Trigonal Zr3Co2NiSi3 from first principles

This crystal was built from Hf3Co2NiSi3 (P3m1; itself made from CoSi2 by substitution) by replacing Hf by Zr.

Structure relaxed by r2SCAN in the program VASP. Relaxed separately: PBEsol (VASP), the machine-learned potential MACE-MPA-0 and BEEF-vdW (VASP).

Computing times, on virtual CPUs of a shared Intel Xeon server
Method | k-points | One run
r2SCAN (VASP) | 10×10×3 | not given
r2SCAN (GPAW) | 10×10×3 | 14 min on 8 CPUs
PBEsol (VASP) | 10×10×3 | not given
BEEF-vdW (VASP) | 10×10×3 | not given
r2SCAN+rVV10 (VASP) | 10×10×3 | not given
MACE-MPA-0 | n/a | under 1 s on 1 CPU
One run is the wall time to compute the 9-atom cell from scratch, at fixed geometry with those k-points, plus any analysis of its bands, orbitals and charges, which differs between methods.

The properties listed below are for a state with no moment on Co or Ni. BEEF-vdW is a GGA with nonlocal correlation for dispersion forces, fitted with surface chemistry in mind. The density of states is a broadened average over interpolated bands, and can be 20% or more from the value at the Fermi level itself.

data_Zr3Co2NiSi3
_symmetry_space_group_name_H-M 'P3m1'
_symmetry_Int_Tables_number 156
_cell_length_a 3.931
_cell_length_b 3.931
_cell_length_c 11.08
_cell_angle_alpha 90
_cell_angle_beta 90
_cell_angle_gamma 120
loop_
_atom_site_label
_atom_site_fract_x
_atom_site_fract_y
_atom_site_fract_z
Si1 0.6667 0.3333 0.0848
Si2 0.3333 0.6667 0.3957
Si3 0.3333 0.6667 0.9403
Co1 0.6667 0.3333 0.3325
Co2 0.3333 0.6667 0.6694
Ni1 0 0 0.0063
Zr1 0 0 0.7698
Zr2 0 0 0.2484
Zr3 0.6667 0.3333 0.5529

Formation energy (eV/atom): r2SCAN gives −0.425, PBEsol gives −0.500, MACE-MPA-0 gives −0.361, BEEF-vdW gives −0.392
Volume per atom (Å³): r2SCAN gives 16.47, PBEsol gives 16.17, MACE-MPA-0 gives 16.76, BEEF-vdW gives 16.79
Bulk modulus (GPa): MACE-MPA-0 gives 134
Density of states at E_F (states/eV per atom): r2SCAN gives 0.27, PBEsol gives 0.41, BEEF-vdW gives 0.35

It has no band gap in r2SCAN, and the states at the Fermi level are mainly Zr d and Co d.

At 0 K, MACE-MPA-0 finds it unstable, with imaginary vibration in a supercell of 36 atoms (down to 41i cm⁻¹).